Crystal record: CoPtNi2 (Pmmm)

CoPtNi2 was modelled from FePtNi2 (Pmmm; itself made from NiFe by substitution) by replacing Fe by Co.

Method
Structure relaxed by PBEsol in the program VASP. Also run on that structure: r2SCAN+rVV10 (VASP). Relaxed separately: the machine-learned potential SevenNet-l3i5.

Computing times, on virtual CPUs of a shared server
Method | k-points | One run
PBEsol (VASP) | 14×11×7 | 2.6 min on 1 CPU
r2SCAN+rVV10 (VASP) | 14×11×7 | 15 min on 4 CPUs
SevenNet-l3i5 | n/a | under 1 s on 1 CPU
One run is the wall time to compute the 4-atom cell from scratch, at fixed geometry with those k-points, plus any analysis of its bands, orbitals and charges, which differs between methods.

The plasma energy is the unscreened one, from the bands' slopes on the Fermi surface, which was sampled on a fine grid of its own, and not on the k-mesh. It is not the plasmon's energy, which is shifted by transitions between bands. Among metals that have been measured, Drude fits to optical data mostly come within 10% of such values for simple and noble metals. They are up to about 40% lower for transition metals and their compounds, and lower still for strongly correlated ones. The mean over directions is a root mean square. Spin-orbit coupling can matter with Pt: in tests on metals with 5d elements, it lowered the plasma energy by 5% typically and 17% at most. Bulk CoPtNi2 was computed with parallel spins. At its relaxed geometry under PBEsol, the lower of two antiparallel starts ends about 35 meV per magnetic atom higher, and no other order was tried.

Properties
Formation energy (eV/atom): PBEsol gives −0.030, SevenNet-l3i5 gives −0.018
Spin moment per atom (μB): PBEsol gives 0.83, r2SCAN+rVV10 gives 0.96
Volume per atom (Å³): PBEsol gives 11.71, SevenNet-l3i5 gives 12.21
Drude plasma energy (mean over directions), in eV: PBEsol gives 5.86

It has no band gap in PBEsol, and the states at the Fermi level are mainly Ni d and Co d.

Stability
At 0 K, SevenNet-l3i5 finds no imaginary vibration in a supercell of 64 atoms.

Structure
The crystal is orthorhombic (Pmmm). Its primitive cell in POSCAR format:
CoPtNi2
1.0
2.5861 0 0
0 3.5172 0
0 0 5.149
Co Ni Pt
1 2 1
Direct
0 0 0
0.5 0.5 0.232
0.5 0.5 0.768
0 0 0.5